Relaxed structures: MgCd2ZnO4

In MgCd2ZnO4, every Cd atom was replaced by Cu, Sn or Hg. Each began in the structure of MgCd2ZnO4, and the atoms and the lattice relaxed within its symmetry.

MgCd2ZnO4 (Pmmm), unstable to distortion according to a learned potential, relaxed in PBE (VASP):
{"group": "Pmmm", "cell": {"a": 3.252, "b": 4.582, "c": 6.489}, "sites": [["Cd", "2q", 0, 0, 0.2503], ["Mg", "1f", 0.5, 0.5, 0], ["O", "1b", 0.5, 0, 0], ["O", "1d", 0.5, 0, 0.5], ["O", "2r", 0, 0.5, 0.2443], ["Zn", "1h", 0.5, 0.5, 0.5]]}

MgCu2ZnO4 (Pmmm), unstable to distortion according to a learned potential, relaxed in r2SCAN (VASP):
{"group": "Pmmm", "cell": {"a": 2.992, "b": 4.186, "c": 5.974}, "sites": [["Cu", "2q", 0, 0, 0.2488], ["Mg", "1f", 0.5, 0.5, 0], ["O", "1b", 0.5, 0, 0], ["O", "1d", 0.5, 0, 0.5], ["O", "2r", 0, 0.5, 0.244], ["Zn", "1h", 0.5, 0.5, 0.5]]}

MgSn2ZnO4 (Pmmm), held on the lattice of MgCd2ZnO4, relaxed in r2SCAN (VASP):
{"group": "Pmmm", "cell": {"a": 3.212, "b": 4.529, "c": 6.412}, "sites": [["Mg", "1f", 0.5, 0.5, 0], ["O", "1b", 0.5, 0, 0], ["O", "1d", 0.5, 0, 0.5], ["O", "2r", 0, 0.5, 0.2153], ["Sn", "2q", 0, 0, 0.2502], ["Zn", "1h", 0.5, 0.5, 0.5]]}

MgSn2ZnO4 (Pmmm), held on the lattice of MgCd2ZnO4, relaxed in PBE (VASP):
{"group": "Pmmm", "cell": {"a": 3.252, "b": 4.581, "c": 6.491}, "sites": [["Mg", "1f", 0.5, 0.5, 0], ["O", "1b", 0.5, 0, 0], ["O", "1d", 0.5, 0, 0.5], ["O", "2r", 0, 0.5, 0.215], ["Sn", "2q", 0, 0, 0.2501], ["Zn", "1h", 0.5, 0.5, 0.5]]}
